Relaxed structures: InAl2P2Sb

In InAl2P2Sb, every Sb atom was replaced by As or Bi. Each began in the structure of InAl2P2Sb, and the atoms and the lattice relaxed within its symmetry.

InAl2P2Sb (Cm), relaxed in LDA (GPAW):
{"group": "Cm", "cell": {"a": 13.448, "b": 4.085, "c": 5.774, "beta": 114.96}, "sites": [["Al", "2a", 0.001, 0, 0.966], ["Al", "2a", 0.177, 0.5, 0.6955], ["In", "2a", 0.321, 0, 0.3373], ["P", "2a", 0.1624, 0, 0.8983], ["P", "2a", 0.3313, 0.5, 0.604], ["Sb", "2a", 0.0074, 0.5, 0.2489]]}

InAl2P2Sb (Cm), relaxed in MS-B86bl (VASP):
{"group": "Cm", "cell": {"a": 13.668, "b": 4.15, "c": 5.885, "beta": 114.93}, "sites": [["Al", "2a", 0.0008, 0, 0.9648], ["Al", "2a", 0.1771, 0.5, 0.696], ["In", "2a", 0.3215, 0, 0.3369], ["P", "2a", 0.1616, 0, 0.8975], ["P", "2a", 0.3312, 0.5, 0.6062], ["Sb", "2a", 0.0078, 0.5, 0.2486]]}

InAl2P2As (Cm), relaxed in LDA (GPAW):
{"group": "Cm", "cell": {"a": 13.155, "b": 3.98, "c": 5.624, "beta": 115.14}, "sites": [["Al", "2a", 0.0017, 0, 0.9913], ["Al", "2a", 0.1685, 0.5, 0.6745], ["As", "2a", 0.0081, 0.5, 0.2464], ["In", "2a", 0.3294, 0, 0.3338], ["P", "2a", 0.1596, 0, 0.8962], ["P", "2a", 0.3328, 0.5, 0.6079]]}

InAl2P2As (Cm), relaxed in MS-B86bl (VASP):
{"group": "Cm", "cell": {"a": 13.361, "b": 4.038, "c": 5.721, "beta": 115.14}, "sites": [["Al", "2a", 0.0016, 0, 0.9905], ["Al", "2a", 0.1684, 0.5, 0.6745], ["As", "2a", 0.0087, 0.5, 0.2461], ["In", "2a", 0.3297, 0, 0.3339], ["P", "2a", 0.1589, 0, 0.8948], ["P", "2a", 0.3327, 0.5, 0.6101]]}

InAl2P2Bi (Cm), relaxed in LDA (GPAW):
{"group": "Cm", "cell": {"a": 13.554, "b": 4.12, "c": 5.834, "beta": 114.93}, "sites": [["Al", "2a", 0.0006, 0, 0.9565], ["Al", "2a", 0.1802, 0.5, 0.7036], ["Bi", "2a", 0.0076, 0.5, 0.2501], ["In", "2a", 0.3178, 0, 0.3383], ["P", "2a", 0.1631, 0, 0.8989], ["P", "2a", 0.3306, 0.5, 0.6026]]}

InAl2P2Bi (Cm), relaxed in MS-B86bl (VASP):
{"group": "Cm", "cell": {"a": 13.758, "b": 4.182, "c": 5.944, "beta": 114.87}, "sites": [["Al", "2a", 0.0006, 0, 0.9565], ["Al", "2a", 0.1804, 0.5, 0.7033], ["Bi", "2a", 0.008, 0.5, 0.2501], ["In", "2a", 0.3178, 0, 0.3373], ["P", "2a", 0.1624, 0, 0.8974], ["P", "2a", 0.3309, 0.5, 0.6053]]}

InAl2P2As (Cm), held on the lattice of InAl2P2Sb, relaxed in r2SCAN (VASP):
{"group": "Cm", "cell": {"a": 13.595, "b": 4.129, "c": 5.849, "beta": 114.94}, "sites": [["Al", "2a", 0.0017, 0, 0.9908], ["Al", "2a", 0.1681, 0.5, 0.6731], ["As", "2a", 0.0087, 0.5, 0.2454], ["In", "2a", 0.3294, 0, 0.3352], ["P", "2a", 0.1591, 0, 0.8951], ["P", "2a", 0.333, 0.5, 0.6104]]}

InAl2P2As (Cm), held on the lattice of InAl2P2Sb, relaxed in PBEsol (VASP):
{"group": "Cm", "cell": {"a": 13.565, "b": 4.121, "c": 5.83, "beta": 114.95}, "sites": [["Al", "2a", 0.0016, 0, 0.9904], ["Al", "2a", 0.1684, 0.5, 0.6739], ["As", "2a", 0.0083, 0.5, 0.2457], ["In", "2a", 0.3291, 0, 0.3351], ["P", "2a", 0.1596, 0, 0.8962], ["P", "2a", 0.3329, 0.5, 0.6087]]}

InAl2P2As (Cm), held on the lattice of InAl2P2Sb, relaxed in LDA (GPAW):
{"group": "Cm", "cell": {"a": 13.448, "b": 4.085, "c": 5.774, "beta": 114.96}, "sites": [["Al", "2a", 0.0015, 0, 0.9908], ["Al", "2a", 0.1684, 0.5, 0.6738], ["As", "2a", 0.0079, 0.5, 0.246], ["In", "2a", 0.3293, 0, 0.3349], ["P", "2a", 0.16, 0, 0.8972], ["P", "2a", 0.3329, 0.5, 0.6074]]}

InAl2P2As (Cm), held on the lattice of InAl2P2Sb, relaxed in MS-B86bl (VASP):
{"group": "Cm", "cell": {"a": 13.668, "b": 4.15, "c": 5.886, "beta": 114.93}, "sites": [["Al", "2a", 0.0017, 0, 0.9904], ["Al", "2a", 0.1684, 0.5, 0.6736], ["As", "2a", 0.0086, 0.5, 0.2457], ["In", "2a", 0.3292, 0, 0.335], ["P", "2a", 0.1591, 0, 0.8953], ["P", "2a", 0.333, 0.5, 0.6101]]}
